Relaxed structures: AuZn

Films of AuZn with (001) faces were cut to different thicknesses. Each has the bulk's composition, and bare surfaces. The in-plane lattice was held at the bulk's, and all atoms relaxed.

AuZn (P213), relaxed in r2SCAN:
{"group": "P2_13", "cell": {"a": 5.027}, "sites": [["Au", "4a", 0.1523, 0.6523, 0.8477], ["Zn", "4a", 0.1538, 0.8462, 0.3462]]}

AuZn (P213), relaxed in PBEsol:
{"group": "P2_13", "cell": {"a": 4.993}, "sites": [["Au", "4a", 0.1509, 0.6509, 0.8491], ["Zn", "4a", 0.1539, 0.8461, 0.3461]]}

AuZn (P213), relaxed in r2SCAN+SOC:
{"group": "P2_13", "cell": {"a": 5.014}, "sites": [["Au", "4a", 0.1512, 0.6512, 0.8488], ["Zn", "4a", 0.1538, 0.8462, 0.3462]]}

The (001) surface of AuZn (P213), 5.0 Å film, relaxed in r2SCAN:
8
Lattice="5.0268 0 0 0 5.0268 0 0 0 16.486" pbc="T T F"
Au 4.218 1.299 6.782
Au 0.809 3.817 6.783
Zn 1.72 1.309 6.971
Zn 3.307 3.816 6.97
Zn 4.234 1.204 9.515
Zn 0.793 3.724 9.516
Au 1.705 1.215 9.704
Au 3.322 3.723 9.703

The (001) surface of AuZn (P213), 5.0 Å film, relaxed in PBEsol:
8
Lattice="4.9928 0 0 0 4.9928 0 0 0 16.486" pbc="T T F"
Au 4.234 1.745 6.958
Zn 1.749 1.789 6.958
Au 0.759 4.242 6.955
Zn 3.243 4.284 6.961
Zn 4.246 0.708 9.528
Au 1.737 0.751 9.528
Zn 0.747 3.205 9.525
Au 3.255 3.247 9.531

The (001) surface of AuZn (P213), 5.0 Å film, relaxed in r2SCAN+SOC:
8
Lattice="5.0144 0 0 0 5.0144 0 0 0 16.486" pbc="T T F"
Au 4.227 1.286 6.784
Au 0.788 3.794 6.785
Zn 1.732 1.29 6.964
Zn 3.282 3.797 6.963
Zn 4.239 1.217 9.522
Zn 0.775 3.725 9.523
Au 1.719 1.221 9.702
Au 3.295 3.728 9.701

The (001) surface of AuZn (P213), 7.5 Å film, relaxed in r2SCAN:
12
Lattice="5.0268 0 0 0 5.0268 0 0 0 18.9825" pbc="T T F"
Zn 1.872 1.848 6.649
Au 0.88 4.299 6.705
Au 4.365 1.7 7.243
Zn 3.378 4.232 7.151
Au 1.813 0.776 9.193
Zn 0.695 3.208 9.153
Zn 4.332 0.695 9.829
Au 3.214 3.289 9.789
Au 0.662 4.213 11.739
Zn 1.649 1.718 11.832
Au 4.147 1.785 12.278
Zn 3.155 4.361 12.333

The (001) surface of AuZn (P213), 7.5 Å film, relaxed in PBEsol:
12
Lattice="4.9928 0 0 0 4.9928 0 0 0 18.9825" pbc="T T F"
Zn 1.755 1.878 6.669
Au 0.757 4.311 6.743
Zn 3.248 4.192 7.209
Au 4.239 1.698 7.313
Au 1.827 0.728 9.149
Zn 0.669 3.146 9.148
Zn 4.324 0.649 9.835
Au 3.166 3.225 9.834
Au 0.754 4.194 11.67
Zn 1.744 1.696 11.774
Au 4.236 1.815 12.239
Zn 3.237 4.374 12.313

The (001) surface of AuZn (P213), 7.5 Å film, relaxed in r2SCAN+SOC:
12
Lattice="5.0144 0 0 0 5.0144 0 0 0 18.9825" pbc="T T F"
Zn 1.824 1.864 6.652
Au 0.83 4.306 6.724
Zn 3.327 4.212 7.158
Au 4.315 1.694 7.273
Au 1.823 0.763 9.17
Zn 0.682 3.184 9.15
Zn 4.333 0.676 9.832
Au 3.191 3.27 9.812
Au 0.7 4.201 11.71
Zn 1.687 1.705 11.824
Au 4.184 1.799 12.259
Zn 3.19 4.371 12.331

The (001) surface of AuZn (P213), 10.0 Å film, relaxed in r2SCAN:
16
Lattice="5.0268 0 0 0 5.0268 0 0 0 21.479" pbc="T T F"
Zn 1.792 1.893 6.634
Au 0.805 4.339 6.674
Au 4.278 1.699 7.226
Zn 3.312 4.21 7.187
Au 1.785 0.736 9.117
Zn 0.659 3.168 9.096
Zn 4.285 0.759 9.85
Au 3.192 3.306 9.885
Zn 1.771 1.755 11.629
Au 0.679 4.234 11.594
Au 4.298 1.778 12.362
Zn 3.173 4.372 12.383
Au 1.764 0.814 14.253
Zn 0.799 3.33 14.292
Zn 4.305 0.621 14.845
Au 3.318 3.202 14.804

The (001) surface of AuZn (P213), 10.0 Å film, relaxed in PBEsol:
16
Lattice="4.9928 0 0 0 4.9928 0 0 0 21.479" pbc="T T F"
Zn 1.742 1.926 6.672
Au 0.749 4.355 6.728
Zn 3.251 4.184 7.246
Au 4.218 1.711 7.329
Au 1.819 0.714 9.103
Zn 0.694 3.147 9.115
Zn 4.296 0.755 9.877
Au 3.202 3.266 9.912
Zn 1.799 1.742 11.601
Au 0.706 4.223 11.567
Au 4.316 1.782 12.375
Zn 3.191 4.342 12.364
Au 1.722 0.786 14.15
Zn 0.755 3.305 14.233
Zn 4.238 0.571 14.807
Au 3.246 3.134 14.751

The (001) surface of AuZn (P213), 10.0 Å film, relaxed in r2SCAN+SOC:
16
Lattice="5.0144 0 0 0 5.0144 0 0 0 21.479" pbc="T T F"
Zn 1.77 1.914 6.645
Au 0.784 4.351 6.7
Zn 3.291 4.197 7.195
Au 4.254 1.7 7.282
Au 1.801 0.73 9.103
Zn 0.672 3.164 9.103
Zn 4.29 0.758 9.865
Au 3.195 3.292 9.9
Zn 1.783 1.749 11.614
Au 0.688 4.229 11.579
Au 4.308 1.777 12.375
Zn 3.18 4.357 12.376
Au 1.747 0.807 14.197
Zn 0.784 3.325 14.284
Zn 4.277 0.593 14.834
Au 3.291 3.171 14.779
